Relaxed structures: Ru5Ni

In Ru5Ni, one Ni atom in 4 was replaced by Co or Cu. All runs used one cell of 24 atoms, in which the atoms and the lattice relaxed.

Ru5Ni (R32), relaxed in vdW-DF3-opt1 (Quantum ESPRESSO):
{"group": "R32", "cell": {"a": 4.61, "c": 12.727}, "sites": [["Ni", "3b", 0, 0, 0.5], ["Ru", "6c", 0, 0, 0.1668], ["Ru", "9d", 0, 0.663, 0]]}

Ru5Ni (R32), relaxed in HSE06 (our DFT code):
{"group": "R32", "cell": {"a": 4.583, "c": 12.651}, "sites": [["Ni", "3b", 0, 0, 0.5], ["Ru", "6c", 0, 0, 0.1671], ["Ru", "9d", 0, 0.6627, 0]]}

Ru5Ni (R32), relaxed in HISS (our DFT code):
{"group": "R32", "cell": {"a": 4.561, "c": 12.59}, "sites": [["Ni", "3b", 0, 0, 0.5], ["Ru", "6c", 0, 0, 0.1671], ["Ru", "9d", 0, 0.6621, 0]]}

Co substituting for Ni in Ru5Ni (R32), 1 in 4, relaxed in r2SCAN (our DFT code):
{"group": "R32", "cell": {"a": 9.231, "c": 12.712}, "sites": [["Co", "3b", 0, 0, 0.5], ["Ni", "9e", 0, 0.4998, 0.5], ["Ru", "6c", 0, 0, 0.1668], ["Ru", "9d", 0, 0.1683, 0], ["Ru", "9d", 0, 0.6687, 0], ["Ru", "18f", 0.0002, 0.5001, 0.1667], ["Ru", "18f", 0.0018, 0.1661, 0.6653]]}

Co substituting for Ni in Ru5Ni (R32), 1 in 4, relaxed in PBEsol (our DFT code):
{"group": "R32", "cell": {"a": 9.19, "c": 12.67}, "sites": [["Co", "3b", 0, 0, 0.5], ["Ni", "9e", 0, 0.4998, 0.5], ["Ru", "6c", 0, 0, 0.1668], ["Ru", "9d", 0, 0.1682, 0], ["Ru", "9d", 0, 0.6685, 0], ["Ru", "18f", 0.0003, 0.5001, 0.1667], ["Ru", "18f", 0.0016, 0.1661, 0.6654]]}

Co substituting for Ni in Ru5Ni (R32), 1 in 4, relaxed in vdW-DF3-opt1 (Quantum ESPRESSO):
{"group": "R32", "cell": {"a": 9.221, "c": 12.706}, "sites": [["Co", "3b", 0, 0, 0.5], ["Ni", "9e", 0, 0.4998, 0.5], ["Ru", "6c", 0, 0, 0.1668], ["Ru", "9d", 0, 0.1683, 0], ["Ru", "9d", 0, 0.6686, 0], ["Ru", "18f", 0.0003, 0.5001, 0.1667], ["Ru", "18f", 0.0017, 0.1661, 0.6653]]}

Co substituting for Ni in Ru5Ni (R32), 1 in 4, relaxed in HSE06 (our DFT code):
{"group": "R32", "cell": {"a": 9.166, "c": 12.628}, "sites": [["Co", "3b", 0, 0, 0.5], ["Ni", "9e", 0, 0.5, 0.5], ["Ru", "6c", 0, 0, 0.1669], ["Ru", "9d", 0, 0.1682, 0], ["Ru", "9d", 0, 0.6687, 0], ["Ru", "18f", 0.0002, 0.5001, 0.1669], ["Ru", "18f", 0.0014, 0.1658, 0.6648]]}

Co substituting for Ni in Ru5Ni (R32), 1 in 4, relaxed in HISS (our DFT code):
{"group": "R32", "cell": {"a": 9.124, "c": 12.564}, "sites": [["Co", "3b", 0, 0, 0.5], ["Ni", "9e", 0, 0.5, 0.5], ["Ru", "6c", 0, 0, 0.1667], ["Ru", "9d", 0, 0.1688, 0], ["Ru", "9d", 0, 0.6689, 0], ["Ru", "18f", 0.0006, 0.5002, 0.167], ["Ru", "18f", 0.0014, 0.1659, 0.6651]]}

Cu substituting for Ni in Ru5Ni (R32), 1 in 4, relaxed in r2SCAN (our DFT code):
{"group": "R32", "cell": {"a": 9.235, "c": 12.765}, "sites": [["Cu", "3b", 0, 0, 0.5], ["Ni", "9e", 0, 0.5006, 0.5], ["Ru", "6c", 0, 0, 0.167], ["Ru", "9d", 0, 0.169, 0], ["Ru", "9d", 0, 0.6683, 0], ["Ru", "18f", 0, 0.5002, 0.8329], ["Ru", "18f", 0.0019, 0.1676, 0.6688]]}

Cu substituting for Ni in Ru5Ni (R32), 1 in 4, relaxed in PBEsol (our DFT code):
{"group": "R32", "cell": {"a": 9.193, "c": 12.72}, "sites": [["Cu", "3b", 0, 0, 0.5], ["Ni", "9e", 0, 0.5006, 0.5], ["Ru", "6c", 0, 0, 0.167], ["Ru", "9d", 0, 0.1688, 0], ["Ru", "9d", 0, 0.6682, 0], ["Ru", "18f", 0.0001, 0.5003, 0.8329], ["Ru", "18f", 0.0018, 0.1676, 0.6686]]}

Cu substituting for Ni in Ru5Ni (R32), 1 in 4, relaxed in vdW-DF3-opt1 (Quantum ESPRESSO):
{"group": "R32", "cell": {"a": 9.225, "c": 12.757}, "sites": [["Cu", "3b", 0, 0, 0.5], ["Ni", "9e", 0, 0.5006, 0.5], ["Ru", "6c", 0, 0, 0.1669], ["Ru", "9d", 0, 0.1688, 0], ["Ru", "9d", 0, 0.6683, 0], ["Ru", "18f", 0.0001, 0.5002, 0.8329], ["Ru", "18f", 0.0019, 0.1676, 0.6686]]}

Cu substituting for Ni in Ru5Ni (R32), 1 in 4, relaxed in HSE06 (our DFT code):
{"group": "R32", "cell": {"a": 9.172, "c": 12.69}, "sites": [["Cu", "3b", 0, 0, 0.5], ["Ni", "9e", 0, 0.5006, 0.5], ["Ru", "6c", 0, 0, 0.1674], ["Ru", "9d", 0, 0.1694, 0], ["Ru", "9d", 0, 0.6683, 0], ["Ru", "18f", 0.0004, 0.5006, 0.1673], ["Ru", "18f", 0.0022, 0.1683, 0.6696]]}

Cu substituting for Ni in Ru5Ni (R32), 1 in 4, relaxed in HISS (our DFT code):
{"group": "R32", "cell": {"a": 9.129, "c": 12.632}, "sites": [["Cu", "3b", 0, 0, 0.5], ["Ni", "9e", 0, 0.5005, 0.5], ["Ru", "6c", 0, 0, 0.1675], ["Ru", "9d", 0, 0.1698, 0], ["Ru", "9d", 0, 0.6685, 0], ["Ru", "18f", 0.0004, 0.5007, 0.1673], ["Ru", "18f", 0.0025, 0.1686, 0.6698]]}
